Relaxed structures: Sc4C2F

Films of Sc4C2F with (11-20) faces were cut to different thicknesses. Each has the bulk's composition, and bare surfaces. Indices refer to the conventional cell of the ordered crystal (R-3m). The in-plane lattice was held at the bulk's, and all atoms relaxed.

The (11-20) surface of Sc4C2F (R-3m), 4.9 Å film, relaxed in PBEsol:
21
Lattice="11.1703 -0.0001 0 -0.9651 5.6048 0 0 0 16.2837" pbc="T T F"
Sc 1.434 1.48 6.483
Sc 8.771 4.125 6.483
C 8.386 0.168 6.631
Sc 6.856 1.636 6.577
Sc 3.349 3.968 6.577
C 1.819 5.436 6.631
F -0.483 2.802 6.771
F 0 0 8.142
Sc 3.879 1.007 8.142
Sc 9.429 1.311 8.142
C 2.296 2.632 8.142
C 7.909 2.973 8.142
Sc 0.776 4.293 8.142
Sc 6.327 4.597 8.142
F -0.483 2.802 9.513
C 8.386 0.168 9.652
Sc 6.856 1.636 9.707
Sc 3.349 3.968 9.707
C 1.819 5.436 9.652
Sc 1.434 1.48 9.801
Sc 8.771 4.125 9.801

The (11-20) surface of Sc4C2F (R-3m), 4.9 Å film, relaxed in r2SCAN:
21
Lattice="11.2278 -0.0097 0 -0.9749 5.6614 0 0 0 16.2837" pbc="T T F"
Sc 1.456 1.52 6.447
Sc 8.797 4.132 6.447
Sc 6.912 1.606 6.544
Sc 3.341 4.046 6.544
C 8.443 0.129 6.627
C 1.81 5.523 6.627
F -0.487 2.831 6.774
F 0 0 8.142
Sc 3.887 1.067 8.142
Sc 9.481 1.291 8.142
C 2.301 2.686 8.142
C 7.951 2.965 8.142
Sc 0.771 4.361 8.142
Sc 6.366 4.585 8.142
F -0.487 2.831 9.509
C 8.443 0.129 9.657
Sc 6.912 1.606 9.739
Sc 3.341 4.046 9.739
C 1.81 5.523 9.657
Sc 1.456 1.52 9.836
Sc 8.797 4.132 9.836

The (11-20) surface of Sc4C2F (R-3m), 6.6 Å film, relaxed in PBEsol:
28
Lattice="11.1703 -0.0001 0 -0.9651 5.6048 0 0 0 17.9255" pbc="T T F"
Sc 1.438 1.368 6.571
Sc 6.804 1.713 6.569
Sc 3.402 3.892 6.569
Sc 8.767 4.237 6.571
C 8.322 0.215 6.692
C 1.883 5.39 6.692
F -0.483 2.802 6.969
F 0 0 7.863
C 2.344 2.572 8.025
C 7.861 3.033 8.025
Sc 9.331 1.4 8.076
Sc 0.874 4.205 8.076
Sc 3.956 0.934 8.184
Sc 6.249 4.671 8.184
Sc 6.731 1.868 9.742
Sc 3.474 3.736 9.742
Sc 1.357 1.403 9.85
Sc 8.848 4.202 9.85
C 8.343 0.231 9.901
C 1.862 5.374 9.901
F -0.483 2.802 10.062
F 0 0 10.957
C 2.365 2.587 11.233
C 7.84 3.017 11.233
Sc 3.884 1.089 11.356
Sc 9.249 1.434 11.354
Sc 0.956 4.171 11.354
Sc 6.321 4.515 11.356

The (11-20) surface of Sc4C2F (R-3m), 6.6 Å film, relaxed in r2SCAN:
28
Lattice="11.2278 -0.0097 0 -0.9749 5.6614 0 0 0 17.9255" pbc="T T F"
Sc 1.464 1.367 6.53
Sc 6.849 1.726 6.527
Sc 3.404 3.925 6.527
Sc 8.789 4.285 6.53
C 8.375 0.219 6.689
C 1.878 5.433 6.689
F -0.487 2.831 6.983
F 0 0 7.871
C 2.342 2.589 8.006
C 7.911 3.063 8.006
Sc 9.376 1.414 8.067
Sc 0.877 4.238 8.067
Sc 3.982 0.945 8.176
Sc 6.271 4.707 8.176
Sc 6.759 1.876 9.749
Sc 3.494 3.776 9.749
C 8.399 0.232 9.919
Sc 1.365 1.407 9.858
Sc 8.888 4.245 9.858
C 1.854 5.419 9.919
F -0.487 2.831 10.055
F 0 0 10.942
C 2.366 2.602 11.236
C 7.887 3.049 11.236
Sc 3.892 1.095 11.398
Sc 9.277 1.454 11.396
Sc 0.976 4.197 11.396
Sc 6.361 4.557 11.398

The (11-20) surface of Sc4C2F (R-3m), 8.2 Å film, relaxed in PBEsol:
35
Lattice="11.1703 -0.0001 0 -0.9651 5.6048 0 0 0 19.5673" pbc="T T F"
Sc 1.457 1.48 6.415
Sc 8.748 4.125 6.415
C 8.382 0.184 6.635
Sc 6.865 1.682 6.557
Sc 3.34 3.923 6.557
C 1.823 5.42 6.635
F -0.483 2.802 6.866
C 2.306 2.602 8.042
C 7.899 3.003 8.042
Sc 9.399 1.346 8.083
Sc 0.806 4.259 8.083
Sc 3.879 0.948 8.151
Sc 6.326 4.656 8.151
F 0 0 8.493
C 8.365 0.229 9.784
Sc 1.375 1.407 9.784
Sc 6.809 1.861 9.784
F -0.483 2.802 9.784
Sc 3.396 3.744 9.784
Sc 8.83 4.198 9.784
C 1.84 5.376 9.784
F 0 0 11.075
Sc 3.879 0.948 11.417
Sc 6.326 4.656 11.417
Sc 9.399 1.346 11.484
C 2.306 2.602 11.526
C 7.899 3.003 11.526
Sc 0.806 4.259 11.484
F -0.483 2.802 12.701
C 8.382 0.184 12.933
C 1.823 5.42 12.933
Sc 6.865 1.682 13.011
Sc 3.34 3.923 13.011
Sc 1.457 1.48 13.153
Sc 8.748 4.125 13.153

The (11-20) surface of Sc4C2F (R-3m), 8.2 Å film, relaxed in r2SCAN:
35
Lattice="11.2278 -0.0097 0 -0.9749 5.6614 0 0 0 19.5673" pbc="T T F"
Sc 1.492 1.465 6.34
Sc 8.761 4.186 6.34
Sc 6.907 1.707 6.502
Sc 3.346 3.944 6.502
C 8.413 0.19 6.619
C 1.839 5.462 6.619
F -0.487 2.831 6.864
C 2.302 2.615 8.032
C 7.951 3.037 8.032
Sc 3.899 0.959 8.127
Sc 9.453 1.359 8.05
Sc 0.8 4.292 8.05
Sc 6.354 4.693 8.127
F 0 0 8.512
C 8.416 0.223 9.784
Sc 1.377 1.407 9.784
Sc 6.86 1.869 9.784
F -0.487 2.831 9.784
Sc 3.393 3.783 9.784
Sc 8.876 4.245 9.784
C 1.837 5.429 9.784
F 0 0 11.055
Sc 3.899 0.959 11.44
Sc 6.354 4.693 11.44
Sc 9.453 1.359 11.517
C 2.302 2.615 11.535
C 7.951 3.037 11.535
Sc 0.8 4.292 11.517
F -0.487 2.831 12.703
C 8.413 0.19 12.949
C 1.839 5.462 12.949
Sc 6.907 1.707 13.066
Sc 3.346 3.944 13.066
Sc 1.492 1.465 13.227
Sc 8.761 4.186 13.227
